Tetragonal LaMnF6 from first principles

The starting structure is that of TbCdF6 (P42/m), with Cd replaced by Mn, and Tb replaced by La.

Method
VASP relaxed the atoms and the lattice in PBE+U, with PBE PAW potentials (F, Mn_pv, La), a 520 eV cutoff, Gaussian smearing of 0.05 eV, U = 3.9 eV on Mn d and 5×5×3 k-points along the computed cell's own vectors. r2SCAN was run once at that geometry, with no U, from the same starting spins. The spins are collinear and spin–orbit coupling is left out, so no moment has an orbital part. An atom's moment is the part within a sphere round it, so the atoms' moments needn't add up to the cell's. In a test, such moments on V to Ni lay typically 0.2 to 0.4 μB from measured ordered moments. In a test, a search of spin orders like the one below ended with antiparallel spins for three in four known antiferromagnets, and with parallel ones for seven in eight ferromagnets.

Computing times, on virtual CPUs of a shared Intel Xeon server
Method | k-points | Work | Runs | Total CPU time
PBE+U (VASP) | 5×5×3 | 1 cell of 16 atoms, relaxed | 3 | 28 min
r2SCAN (VASP) | 5×5×3 | 1 cell of 16 atoms, fixed geometry | 1 | 40 min
A total includes any relaxation, mostly from another method's geometry, and further runs for band edges, spin states, other properties or references, whose cells and meshes can differ.

The PBE+U formation energy is against the pure elements, each relaxed by the same method but with no U on Mn. It includes the fitted corrections of Wang et al. (2021) that the Materials Project uses: −0.462 eV for each F and −1.668 eV for each Mn. In a test on known compounds, such values lay typically 0.05 eV per atom from measured enthalpies, and over 0.18 in one case of ten. It doesn't show whether the crystal is stable against other compounds.

Results
Property | Method and value
Net spin moment of the 16-atom cell | PBE+U gives 8.00 μB, r2SCAN gives 8.00 μB
Formation energy | PBE+U gives −3.601 eV/atom
Volume | PBE+U gives 13.86 Å³ per atom

In PBE+U the state given has parallel spins, and a gap at the computed k-points. Its spins started with sizes of 5 μB on Mn. The crystal was first relaxed from a start with parallel spins, and one other pattern of signs was then tried at that geometry. The first state is the one given. The other had antiparallel spins that cancel, and lay within 1 meV per atom of Mn of it, above or below. So small a difference leaves the true order open. The relaxation kept the symmetry of the atoms and their starting spins. Any distortions of under 0.02 Å were then averaged out. The crystal started in the space group P42/m and ended in P42/mcm.

Structure
The crystal is tetragonal (P42/mcm). Its 16-atom cell in extended XYZ format, in Å:
16
Lattice="5.128 0 0 0 5.128 0 0 0 8.4352" pbc="T T T"
F 3.57 1.558 4.218
F 3.57 3.57 0
F 1.558 1.558 0
F 1.558 3.57 4.218
F 0.992 0.992 2.951
F 4.136 0.992 7.169
F 0.992 4.136 7.169
F 4.136 4.136 2.951
F 4.136 4.136 5.484
F 0.992 4.136 1.266
F 4.136 0.992 1.266
F 0.992 0.992 5.484
Mn 0 0 4.218
Mn 0 0 0
La 2.564 2.564 6.326
La 2.564 2.564 2.109

Spin moments in μB, in the same order of atoms:
PBE+U: 0.04 0.04 0.04 0.04 0.00 0.00 0.00 0.00 0.00 0.00 0.00 0.00 3.83 3.83 0.00 0.00
r2SCAN: 0.05 0.05 0.05 0.05 0.01 0.01 0.01 0.01 0.01 0.01 0.01 0.01 3.75 3.75 0.00 0.00